Relaxed structures: SnGe3Se3Te

Shear strain was applied to SnGe3Se3Te between [010] and [100]. The strain is the decrease of the right angle between them, in hundredths of a radian. Indices refer to the conventional cell of the ordered crystal (Pm). Only the atoms relaxed in the strained cells.

SnGe3Se3Te (Pm), relaxed in r2SCAN+rVV10 (VASP):
{"group": "Pm", "cell": {"a": 4.727, "b": 3.949, "c": 11.118, "beta": 90.53}, "sites": [["Ge", "1a", 0.8766, 0, 0.8804], ["Ge", "1b", 0.1403, 0.5, 0.1055], ["Ge", "1b", 0.3701, 0.5, 0.6324], ["Se", "1a", 0.0211, 0, 0.658], ["Se", "1a", 0.488, 0, 0.138], ["Se", "1b", 0.5259, 0.5, 0.8519], ["Sn", "1a", 0.5687, 0, 0.3862], ["Te", "1b", 0.0095, 0.5, 0.3477]]}

SnGe3Se3Te (Pm), relaxed in LDA (GPAW):
{"group": "Pm", "cell": {"a": 4.482, "b": 3.922, "c": 10.745, "beta": 90.6}, "sites": [["Ge", "1a", 0.8771, 0, 0.8919], ["Ge", "1b", 0.1484, 0.5, 0.0919], ["Ge", "1b", 0.3667, 0.5, 0.6262], ["Se", "1a", 0.0042, 0, 0.6561], ["Se", "1a", 0.5072, 0, 0.1357], ["Se", "1b", 0.5133, 0.5, 0.856], ["Sn", "1a", 0.5647, 0, 0.3979], ["Te", "1b", 0.0184, 0.5, 0.3444]]}

SnGe3Se3Te (Pm), +1.12% shear strain between [010] and [100], relaxed in r2SCAN+rVV10 (VASP):
8
Lattice="0.0257 4.7255 -0.0007 3.9498 0.0228 0 -0.0006 -0.1031 -11.1148" pbc="T T T"
Ge 0.025 4.051 -9.786
Se 2.004 2.408 -9.469
Se 0.016 0.032 -7.313
Ge 1.988 1.695 -7.029
Sn 0.016 2.648 -4.294
Te 1.96 0.02 -3.864
Se 3.942 2.315 -1.534
Ge 1.973 0.663 -1.172

SnGe3Se3Te (Pm), +1.12% shear strain between [010] and [100], relaxed in rev-vdW-DF2 (VASP):
8
Lattice="0.026 4.6465 0.0002 3.9995 0.0224 0 -0.0006 -0.1035 -11.1572" pbc="T T T"
Ge 0.023 3.98 -9.844
Se 2.028 2.312 -9.535
Se 0.015 -0.033 -7.31
Ge 2.01 1.656 -7.042
Sn 0.015 2.595 -4.358
Te 1.986 0.058 -3.866
Se 3.995 2.346 -1.538
Ge 2.003 0.679 -1.135

SnGe3Se3Te (Pm), +1.12% shear strain between [010] and [100], relaxed in LDA (GPAW):
8
Lattice="0.0255 4.4794 0.0027 3.9239 0.0216 0 -0.0006 -0.1056 -10.7483" pbc="T T T"
Ge 0.022 3.832 -9.585
Se 1.99 2.218 -9.199
Se 0.016 -0.052 -7.053
Ge 1.972 1.586 -6.73
Sn 0.014 2.489 -4.276
Te 1.949 0.059 -3.699
Se 3.918 2.281 -1.457
Ge 1.964 0.668 -0.986

SnGe3Se3Te (Pm), +2.25% shear strain between [010] and [100], relaxed in r2SCAN+rVV10 (VASP):
8
Lattice="0.0516 4.7255 -0.0007 3.9498 0.0458 0 -0.0011 -0.1031 -11.1148" pbc="T T T"
Ge 0.051 4.052 -9.786
Se 2.033 2.42 -9.469
Se 0.033 0.031 -7.314
Ge 2.001 1.706 -7.029
Sn 0.032 2.648 -4.296
Te 1.945 0.031 -3.862
Se 3.934 2.338 -1.536
Ge 1.971 0.676 -1.17

SnGe3Se3Te (Pm), +2.25% shear strain between [010] and [100], relaxed in rev-vdW-DF2 (VASP):
8
Lattice="0.0523 4.6465 0.0002 3.9995 0.045 0 -0.0012 -0.1035 -11.1572" pbc="T T T"
Ge 0.049 3.979 -9.845
Se 2.059 2.323 -9.535
Se 0.032 -0.033 -7.311
Ge 2.023 1.667 -7.042
Sn 0.029 2.596 -4.361
Te 1.97 0.068 -3.862
Se 3.987 2.369 -1.54
Ge 2.001 0.691 -1.132

SnGe3Se3Te (Pm), +2.25% shear strain between [010] and [100], relaxed in LDA (GPAW):
8
Lattice="0.0513 4.4794 0.0027 3.9239 0.0434 0 -0.0011 -0.1056 -10.7483" pbc="T T T"
Ge 0.044 3.833 -9.584
Se 2.018 2.229 -9.198
Se 0.031 -0.052 -7.053
Ge 1.982 1.597 -6.729
Sn 0.03 2.491 -4.279
Te 1.935 0.069 -3.698
Se 3.913 2.302 -1.458
Ge 1.967 0.678 -0.986

SnGe3Se3Te (Pm), +3.38% shear strain between [010] and [100], relaxed in r2SCAN+rVV10 (VASP):
8
Lattice="0.0775 4.7255 -0.0007 3.9498 0.0688 0 -0.0017 -0.1031 -11.1148" pbc="T T T"
Ge 0.076 4.051 -9.785
Se 2.062 2.43 -9.468
Se 0.05 0.03 -7.313
Ge 2.015 1.717 -7.028
Sn 0.048 2.651 -4.301
Te 1.929 0.042 -3.859
Se 3.927 2.361 -1.538
Ge 1.969 0.688 -1.169

SnGe3Se3Te (Pm), +3.38% shear strain between [010] and [100], relaxed in rev-vdW-DF2 (VASP):
8
Lattice="0.0785 4.6465 0.0002 3.9995 0.0676 0 -0.0017 -0.1035 -11.1572" pbc="T T T"
Ge 0.074 3.979 -9.845
Se 2.088 2.334 -9.534
Se 0.049 -0.033 -7.311
Ge 2.035 1.679 -7.042
Sn 0.044 2.598 -4.365
Te 1.955 0.078 -3.859
Se 3.98 2.39 -1.542
Ge 2.003 0.703 -1.13

SnGe3Se3Te (Pm), +3.38% shear strain between [010] and [100], relaxed in LDA (GPAW):
8
Lattice="0.077 4.4794 0.0027 3.9239 0.0652 0 -0.0017 -0.1056 -10.7483" pbc="T T T"
Ge 0.067 3.832 -9.585
Se 2.047 2.24 -9.197
Se 0.047 -0.051 -7.053
Ge 1.993 1.608 -6.729
Sn 0.045 2.493 -4.285
Te 1.922 0.078 -3.693
Se 3.908 2.322 -1.46
Ge 1.968 0.689 -0.983
